Magnetic moments of Mn6SnO8 (Immm)

The starting structure is that of Cu6PbO8 (Fm-3m), with Cu replaced by Mn, and Pb replaced by Sn.

VASP relaxed the atoms and the lattice in PBE+U, with PBE PAW potentials (O, Mn_pv, Sn_d), a 520 eV cutoff, Gaussian smearing of 0.05 eV, U = 3.9 eV on Mn d and 4×4×4 k-points along the computed cell's own vectors. r2SCAN was run once at that geometry, with no U, from the same starting spins. The spins are collinear and spin–orbit coupling is left out, so no moment has an orbital part. An atom's moment is the part within a sphere round it, so the atoms' moments needn't add up to the cell's. In a test, such moments on V to Ni lay typically 0.2 to 0.4 μB from measured ordered moments. In a test, a search of spin orders like the one below ended with antiparallel spins for three in four known antiferromagnets, and with parallel ones for seven in eight ferromagnets.

Computing times, on virtual CPUs of a shared server
Method | k-points | Work | Runs | Total CPU time
PBE+U (VASP) | 4×4×4 | 1 cell of 15 atoms, relaxed | 11 | 2.4 h
r2SCAN (VASP) | 4×4×4 | 1 cell of 15 atoms, fixed geometry | 1 | 60 min
A total includes any relaxation, mostly from another method's geometry, and further runs for band edges, spin states, other properties or references, whose cells and meshes can differ.

A machine-learned potential finds that the relaxed structure, once disturbed, distorts and gains about 31 meV per atom or more. In a metal, r2SCAN tends to overstate moments. The PBE+U formation energy is against the pure elements, each relaxed by the same method but with no U on Mn. It includes the fitted corrections of Wang et al. (2021) that the Materials Project uses: −0.687 eV for each O and −1.668 eV for each Mn. In a test on known compounds, such values lay typically 0.05 eV per atom from measured enthalpies, and over 0.18 in one case of ten. It doesn't show whether the crystal is stable against other compounds.

Net spin moment of the 15-atom cell: PBE+U gives 18.06 μB, r2SCAN gives 17.68 μB
Formation energy: PBE+U gives −1.723 eV/atom
Volume: PBE+U gives 15.43 Å³ per atom

In PBE+U the state given has antiparallel spins that don't cancel, and no gap or one of under 0.1 eV. Its spins started with sizes of 5 μB on Mn. The crystal was first relaxed from a start with parallel spins, and two other patterns of signs were then tried at that geometry. The lower lay 6 meV per atom of Mn below the first state, so it was relaxed in its turn and is the one given. The first had parallel spins, with a net moment of 27.97 μB for this cell. So small a difference leaves the true order open. The relaxation kept the symmetry of the atoms and their starting spins. Any distortions of under 0.02 Å were then averaged out. The crystal started in the space group Fm-3m and ended in Immm. That change may belong to this one state at 0 K, and need not be seen in a sample.

The crystal is orthorhombic, Immm (No. 71), with a = 6.691 Å, b = 6.994 Å, c = 9.890 Å. These and the sites are of the conventional cell, and the computed one has 15 atoms.

Element | Site | Position | Spin moment in PBE+U (μB) | Spin moment in r2SCAN (μB)
O | 8m | 0.2585, 0, 0.3643 | 0.01 | 0.02
O | 8l | 0, 0.2961, 0.3692 | −0.01 | 0.03
Mn | 8k | 1/4, 1/4, 1/4 | 4.51 | 4.35
Mn | 2b | 1/2, 0, 0 | 3.93 | 3.69
Mn | 2d | 0, 1/2, 0 | −4.53 | −4.37
Sn | 2c | 0, 0, 1/2 | 0.05 | 0.06